Relaxed structures: US2O9

The amount of N in US2O9 was varied, by putting it in place of one O atom (site 2 of 9) in cells of 48 and 24 atoms. In each cell the atoms and the lattice relaxed.

N substituting for O (site 2 of 9) in US2O9 (P-1), 2.78% N, spin-polarized, relaxed in PBEsol:
48
Lattice="-4.8196 6.6244 0.072 5.082 0.0321 -8.0188 -8.3852 -6.6542 0.0409" pbc="T T T"
O -2.617 -4.739 -7.857
O -0.808 1.903 -7.853
O -4.723 1.282 -7.086
O 1.899 1.292 -7.124
S -1.625 -1.661 -6.771
O -0.535 -0.7 -6.794
O -7.151 -0.713 -6.732
S 0.144 4.981 -6.742
O -1.293 -2.909 -6.095
O 0.485 3.729 -6.078
U 0.568 1.306 -5.978
O -4.373 -2.814 -5.925
O -2.728 -0.905 -5.877
U -6.038 1.293 -5.922
O -2.595 3.826 -5.912
O -0.946 5.731 -5.826
S -3.991 -1.711 -5.107
S -2.22 4.919 -5.078
O -4.946 -0.607 -4.984
O 1.642 -0.602 -5.023
O -7.347 1.327 -4.75
O -0.754 1.342 -4.822
O -6.463 -4.568 -4.127
O -4.663 2.08 -4.125
O -3.43 -2.056 -3.796
O -1.671 4.56 -3.766
O -7.376 -1.336 -3.099
N -0.732 -1.348 -3.143
O -9.774 0.595 -2.871
O -3.179 0.61 -2.922
S -5.905 -4.923 -2.817
S -4.126 1.723 -2.808
O -7.176 -5.732 -2.057
O -5.41 0.92 -2.067
O -5.525 -3.826 -1.99
U -2.091 -1.283 -1.985
O -3.747 2.814 -1.974
U -8.686 -1.305 -1.929
O -8.61 -3.73 -1.833
O -6.845 2.92 -1.803
S -8.277 -4.98 -1.161
O -0.984 0.713 -1.18
O -7.582 0.703 -1.11
S -6.495 1.668 -1.145
O -10.001 -1.294 -0.764
O -3.426 -1.276 -0.828
O -7.287 -1.906 -0.072
O -5.54 4.744 -0.035

N substituting for O (site 2 of 9) in US2O9 (P-1), 5.56% N, spin-polarized, relaxed in PBEsol:
24
Lattice="6.5982 0.01 -0.0573 1.7767 6.637 0.0128 1.5184 -0.0213 7.9587" pbc="T T T"
O 0.698 1.885 0.113
O 3.408 1.278 0.829
S 1.663 4.961 1.21
O 2.751 5.925 1.184
O 2 3.714 1.884
U 2.085 1.291 1.984
O 5.517 3.815 1.995
O 7.16 5.725 2.053
S 5.897 4.915 2.817
O 4.939 6.018 2.945
O 7.367 1.338 3.09
O 3.455 2.069 3.783
O 6.457 4.567 4.128
N 2.562 5.269 4.821
O 4.944 0.599 4.982
S 3.999 1.713 5.098
O 2.72 0.91 5.846
O 4.381 2.806 5.929
U 7.808 5.341 5.929
O 7.876 2.916 6.034
O 7.137 0.699 6.727
S 8.224 1.667 6.698
O 6.481 5.348 7.096
O 9.191 4.738 7.795
